Relaxed structures: InGa2P3

One point defect at a time was put into InGa2P3: P vacancy (site 3 of 3); In vacancy. The perfect cell has 24 atoms. Its lattice was held, and the atoms relaxed.

InGa2P3 (P21), relaxed in r2SCAN (VASP):
{"group": "P2_1", "cell": {"a": 3.94, "b": 6.5, "c": 10.482, "beta": 100.83}, "sites": [["Ga", "2a", 0.2748, 0.4979, 0.5501], ["Ga", "2a", 0.3835, 0.9998, 0.7679], ["In", "2a", 0.0571, 0.0019, 0.1143], ["P", "2a", 0.0619, 0.3913, 0.123], ["P", "2a", 0.277, 0.8684, 0.5538], ["P", "2a", 0.3811, 0.3628, 0.7622]]}

InGa2P3 (P21), relaxed in PBEsol (VASP):
{"group": "P2_1", "cell": {"a": 3.928, "b": 6.476, "c": 10.445, "beta": 100.84}, "sites": [["Ga", "2a", 0.2751, 0.5015, 0.5501], ["Ga", "2a", 0.384, 0.0008, 0.768], ["In", "2a", 0.0571, 0.9983, 0.1142], ["P", "2a", 0.0615, 0.6088, 0.1229], ["P", "2a", 0.2767, 0.1314, 0.5535], ["P", "2a", 0.3812, 0.6373, 0.7623]]}

A neutral P vacancy (site 3 of 3) in InGa2P3 (P21), 24-atom cell, relaxed in r2SCAN (VASP):
23
Lattice="-3.9395 0 6.5 -3.9395 0 -6.5 -1.9698 -10.2955 0" pbc="T T T"
P -3.945 -5.737 -4.016
P -5.982 -8.975 -3.923
Ga -3.922 -7.989 -3.311
Ga -6.064 -4.865 -3.26
In -3.977 -1.226 -3.249
P -3.934 -7.917 -0.925
P -7.88 -7.808 -0.903
P -5.976 -4.577 -0.818
P -1.917 -4.576 -0.829
P -3.947 -1.253 -0.7
Ga -3.944 -5.658 -0.503
In -5.938 -9.097 0.038
Ga -1.99 -2.369 0.05
In -1.938 -9.098 0.057
Ga -7.888 -5.714 0.111
Ga -5.905 -2.358 0.05
P -2.021 -2.586 2.403
P -5.877 -2.505 2.407
P -5.792 -8.933 2.56
Ga -3.891 -7.423 3.227
Ga -5.782 -4.8 3.218
In -3.911 -1.132 3.268
P -3.946 -1.253 5.826

A neutral P vacancy (site 3 of 3) in InGa2P3 (P21), 24-atom cell, relaxed in PBEsol (VASP):
23
Lattice="-3.928 0 6.4761 -3.928 0 -6.4761 -1.964 -10.2585 0" pbc="T T T"
P -3.931 -5.713 -3.982
P -5.976 -8.941 -3.901
Ga -3.909 -7.969 -3.305
Ga -6.071 -4.872 -3.246
In -3.969 -1.227 -3.241
P -3.923 -7.895 -0.924
P -7.86 -7.775 -0.909
P -5.969 -4.559 -0.815
P -1.9 -4.557 -0.827
P -3.939 -1.244 -0.7
Ga -3.932 -5.635 -0.512
In -5.925 -9.061 0.036
Ga -1.985 -2.354 0.048
In -1.929 -9.061 0.061
Ga -7.865 -5.696 0.129
Ga -5.89 -2.345 0.05
P -2.018 -2.592 2.396
P -5.856 -2.505 2.403
P -5.761 -8.894 2.552
Ga -3.88 -7.362 3.203
Ga -5.737 -4.802 3.207
In -3.896 -1.125 3.25
P -3.935 -1.241 5.803

A neutral In vacancy in InGa2P3 (P21), 24-atom cell, spin-polarized, relaxed in r2SCAN (VASP):
23
Lattice="-3.9395 0 6.5 -3.9395 0 -6.5 -1.9698 -10.2955 0" pbc="T T T"
P -3.929 -5.667 -4.118
P -5.911 -9.025 -3.987
Ga -3.923 -7.922 -3.265
Ga -5.921 -4.579 -3.292
In -3.932 -1.218 -3.306
P -7.857 -7.851 -0.892
P -3.97 -7.863 -0.901
P -5.902 -4.594 -0.872
P -1.979 -4.603 -0.869
P -3.937 -1.275 -0.764
In -1.974 -9.125 -0.034
Ga -7.877 -5.654 -0.025
Ga -3.947 -5.68 -0.022
Ga -5.868 -2.401 0.038
Ga -2.006 -2.406 0.036
In -5.915 -9.164 0.081
P -3.949 -5.711 2.388
P -5.715 -2.354 2.398
P -2.148 -2.371 2.394
P -5.919 -9.092 2.596
Ga -3.961 -7.945 3.245
Ga -5.89 -4.562 3.21
P -3.937 -1.31 5.874

A neutral In vacancy in InGa2P3 (P21), 24-atom cell, spin-polarized, relaxed in PBEsol (VASP) (doubtful):
23
Lattice="-3.928 0 6.4761 -3.928 0 -6.4761 -1.964 -10.2585 0" pbc="T T T"
P -3.916 -5.622 -4.096
P -5.891 -8.998 -3.983
Ga -3.889 -7.892 -3.269
Ga -5.913 -4.539 -3.271
In -3.921 -1.228 -3.304
P -7.836 -7.831 -0.886
P -3.951 -7.84 -0.898
P -5.882 -4.57 -0.856
P -1.975 -4.572 -0.854
P -3.929 -1.269 -0.763
In -1.967 -9.164 -0.051
Ga -3.932 -5.66 -0.009
Ga -7.856 -5.632 -0.019
Ga -5.882 -2.362 0.044
Ga -1.976 -2.361 0.045
In -5.894 -9.132 0.114
P -3.936 -5.693 2.389
P -5.607 -2.301 2.416
P -2.238 -2.316 2.417
P -5.904 -9.157 2.635
Ga -3.969 -7.934 3.223
Ga -5.864 -4.523 3.204
P -3.929 -1.336 5.682
